Relaxed structures: Si2CO6

In Si2CO6, one C atom in 4 was replaced by B, N or Al. All runs used one cell of 36 atoms, in which the atoms and the lattice relaxed.

B substituting for C in Si2CO6 (C2), 1 in 4, spin-polarized, relaxed in LDA (Quantum ESPRESSO):
36
Lattice="0.0531 4.8116 5.0377 0.0531 -4.8116 5.0377 7.5365 0 0.0822" pbc="T T T"
O 3.473 0.72 1.436
O 4.926 -0.969 2.249
O 1.099 1.496 2.22
C 0.027 2.304 2.519
B 3.795 -0.133 2.56
O 2.664 -0.969 2.87
O 6.491 1.496 2.9
O 0.272 -1.727 3.621
O 0.332 3.102 3.605
O 4.116 0.72 3.684
Si 1.707 -1.132 4.147
Si 5.533 -3.551 4.185
Si 5.534 1.281 4.206
Si 1.764 3.664 4.155
O 1.456 -4.594 4.935
O 1.416 0.233 4.947
O 5.216 -2.194 4.98
O 5.269 2.658 4.968
O 6.227 -4.578 5.21
O 2.374 -2.154 5.189
O 6.187 0.218 5.223
O 2.427 2.617 5.178
Si 2.109 -3.531 5.952
Si 5.879 -1.148 6.002
Si 2.11 1.261 5.972
Si 5.936 3.68 6.01
O 3.544 0.682 6.511
O 7.371 3.084 6.536
O 7.311 -1.71 6.553
O 4.926 -0.918 7.302
O 1.169 1.484 7.291
C 3.848 -0.113 7.598
C 0.08 2.288 7.557
O 2.77 -0.918 7.894
O 6.526 1.484 7.905
O 4.152 0.682 8.685

N substituting for C in Si2CO6 (C2), 1 in 4, spin-polarized, relaxed in LDA (Quantum ESPRESSO):
36
Lattice="0.0262 4.8158 4.9853 0.0262 -4.8158 4.9853 7.6198 0 0.0409" pbc="T T T"
O 3.595 0.88 1.454
O 1.092 1.563 2.188
O 5.317 -0.789 2.361
N 3.823 0.112 2.513
C 0.013 2.372 2.493
O 2.328 -0.789 2.665
O 6.554 1.563 2.839
O 0.19 -1.815 3.621
O 4.051 0.88 3.572
O 0.326 3.155 3.575
Si 5.605 -3.609 4.067
Si 1.623 -1.136 4.072
Si 5.597 1.312 4.12
Si 1.788 3.63 4.133
O 1.523 -4.644 4.931
O 5.261 -2.277 4.887
O 1.336 0.182 4.948
O 2.39 -2.184 5.045
O 5.282 2.632 4.967
O 6.336 -4.634 5.063
O 6.149 0.172 5.08
O 2.412 2.539 5.124
Si 2.075 -3.504 5.891
Si 5.884 -1.186 5.878
Si 2.067 1.207 5.945
Si 6.049 3.679 5.939
O 7.346 -1.661 6.437
O 3.518 0.615 6.42
O 7.482 3.001 6.39
O 4.919 -0.985 7.174
O 1.154 1.429 7.281
C 3.849 -0.177 7.498
C 0.039 2.224 7.478
O 6.544 1.429 7.716
O 2.779 -0.985 7.823
O 4.18 0.615 8.577

Al substituting for C in Si2CO6 (C2), 1 in 4, spin-polarized, relaxed in LDA (Quantum ESPRESSO):
36
Lattice="0.0474 4.8258 5.088 0.0474 -4.8258 5.088 7.771 0 0.0727" pbc="T T T"
O 3.497 0.855 1.259
O 5.317 -1.049 2.239
O 1.061 1.449 2.163
C 0.024 2.272 2.544
Al 3.909 -0.156 2.58
O 2.501 -1.049 2.921
O 6.757 1.449 2.997
O 0.426 3.073 3.597
O 0.165 -1.762 3.675
O 4.321 0.855 3.902
Si 5.748 -3.558 4.179
Si 1.574 -1.102 4.201
Si 1.835 3.651 4.199
Si 5.786 1.305 4.318
O 1.458 -4.613 4.916
O 5.407 -2.194 4.967
O 1.387 0.295 5
O 5.632 2.744 4.974
O 6.479 -4.531 5.249
O 2.234 -2.082 5.275
O 6.408 0.213 5.332
O 2.459 2.632 5.282
Si 2.08 -3.52 5.93
Si 6.292 3.724 6.047
Si 6.031 -1.175 6.05
Si 2.118 1.268 6.07
O 3.548 0.673 6.616
O 7.701 3.064 6.574
O 7.439 -1.753 6.651
O 4.997 -0.945 7.282
O 1.174 1.461 7.409
C 0.071 2.277 7.632
C 3.957 -0.129 7.668
O 6.739 1.461 7.928
O 2.916 -0.945 8.055
O 4.365 0.673 8.721
